Relaxed structures: CsRbTeBr6

One point defect at a time was put into CsRbTeBr6: Rb vacancy; Te vacancy. The perfect cell has 36 atoms. Its lattice was held, and the atoms relaxed.

A neutral Rb vacancy in CsRbTeBr6 (F-43m), 36-atom cell, spin-polarized, relaxed in PBE (VASP):
{"group": "P-43m", "cell": {"a": 11.211}, "sites": [["Br", "12i", 0.0107, 0.2565, 0.2565], ["Br", "12i", 0.2527, 0.2527, 0.4962], ["Cs", "1b", 0.5, 0.5, 0.5], ["Cs", "3d", 0, 0, 0.5], ["Rb", "3c", 0, 0.5, 0.5], ["Te", "4e", 0.2517, 0.2517, 0.2517]]}

A neutral Te vacancy in CsRbTeBr6 (F-43m), 36-atom cell, spin-polarized, relaxed in PBE (VASP):
35
Lattice="-11.2108 0 0 0 0 11.2108 0 11.2108 0" pbc="T T T"
Te -5.542 5.717 0.023
Br -8.291 5.783 0.067
Br -3.34 0.465 0.212
Br -10.901 8.054 0.173
Br -8.278 0.087 0.329
Br -5.452 8.428 0.285
Br -1.519 9.874 0.308
Rb -8.471 3.008 2.396
Br -0.207 5.205 2.834
Br -5.537 5.469 2.761
Cs -8.401 8.442 2.853
Br -6.118 0.25 2.986
Cs -2.944 2.738 2.958
Rb -2.939 8.035 3.004
Br -0.062 8.269 5.243
Br -8.5 5.432 5.267
Br -2.909 11.004 5.306
Br -5.721 8.455 5.515
Te 0 5.522 5.553
Te -5.649 11.183 5.692
Br -2.742 5.558 5.786
Br -5.421 2.697 5.901
Br -0.09 2.81 5.908
Br -8.343 11.209 6.108
Br -10.943 5.909 8.234
Cs -8.248 3.226 8.315
Cs -2.649 8.354 8.345
Br -5.273 11.031 8.376
Br -5.634 5.988 8.514
Rb -2.739 2.853 8.681
Rb -8.165 8.738 8.95
Br -10.341 0.616 9.555
Br -5.66 2.99 11.02
Br -11.197 2.895 11.091
Br -2.824 5.605 11.159
